Zn2HgSe2Te (Cm)

Zn2HgSe2Te was built from Cd2HgSe2Te (P3m1; itself made from CdSe by substitution) by replacing Cd by Zn.

Method
The geometry is from r2SCAN (our DFT code, 500 eV cutoff) under symmetry constraints. Values from the hybrid HSE06 (our DFT code) and PBEsol (our DFT code) follow a separate relaxation.

Computing times, on virtual CPUs of a shared AMD EPYC server
Method | k-points | One run
r2SCAN (our DFT code) | 7×7×3 | 1.8 min on 1 CPU
PBEsol (our DFT code) | 7×7×3 | 35 s on 1 CPU
r2SCAN+D3(BJ) (our DFT code) | 7×7×3 | 52 s on 1 CPU
SCAN0 (VASP) | 4×4×2 | not given
HSE06 (our DFT code) | 4×4×2 | 2.2 min on 1 CPU
One run is the wall time to compute the 6-atom cell from scratch, at fixed geometry with those k-points, plus any analysis of its bands, orbitals and charges, which differs between methods. Semilocal runs correct the energies, forces and stresses of HSE06 (our DFT code) for a coarse k-mesh, and a single run's time leaves them out.

To within 0.02 Å, the relaxed crystal has the higher symmetry P3m1. In a test of crystals so near a higher symmetry, about one in twenty had stopped over 1 meV per atom short of its minimum. Spin-orbit coupling is left out of the properties listed below, though the crystal holds Hg and Te. The HSE06 k-mesh is coarse, which can put its gap about 0.1 eV off.

Structure
data_Zn2HgSe2Te
_symmetry_space_group_name_H-M 'Cm'
_symmetry_Int_Tables_number 8
_cell_length_a 7.273
_cell_length_b 4.199
_cell_length_c 10.5
_cell_angle_alpha 90
_cell_angle_beta 90
_cell_angle_gamma 90
loop_
_atom_site_label
_atom_site_fract_x
_atom_site_fract_y
_atom_site_fract_z
Se1 0.6667 0 0.0918
Se2 0.3334 0 0.3942
Zn1 0 0 0.0224
Zn2 0.6667 0 0.3259
Te1 0 0 0.7714
Hg1 0.3333 0 0.6443

Properties
Band gap (eV): r2SCAN gives 0.00, HSE06 gives 0.32, PBEsol gives 0.00
Formation energy (eV/atom): r2SCAN gives −0.523, HSE06 gives −0.577, PBEsol gives −0.396
Volume per atom (Å³): r2SCAN gives 26.72, HSE06 gives 27.01, PBEsol gives 26.16
Bulk modulus (GPa): PBEsol gives 53
Harmonic-mean electron mass (m_e): HSE06 gives 0.065

It has no band gap in r2SCAN. SCAN0 typically makes a semiconductor's gap 0.7 eV too wide. The hybrid SCAN0 in the program VASP disagrees on the band gap, giving 0.98 eV.

Stability
At 0 K, r2SCAN finds no imaginary vibration at the zone centre.